Relaxed structures: Mo4GaSe8

In Mo4GaSe8, every Mo atom was replaced by Cr or W. Each began in the structure of Mo4GaSe8, and the atoms and the lattice relaxed within its symmetry.

Cr4GaSe8 (F-43m), held on the lattice of Mo4GaSe8, spin-polarized, relaxed in PBEsol:
{"group": "F-43m", "cell": {"a": 10.119}, "sites": [["Cr", "16e", 0.1159, 0.1159, 0.3841], ["Ga", "4a", 0, 0, 0], ["Se", "16e", 0.1243, 0.1243, 0.6243], ["Se", "16e", 0.1365, 0.1365, 0.1365]]}
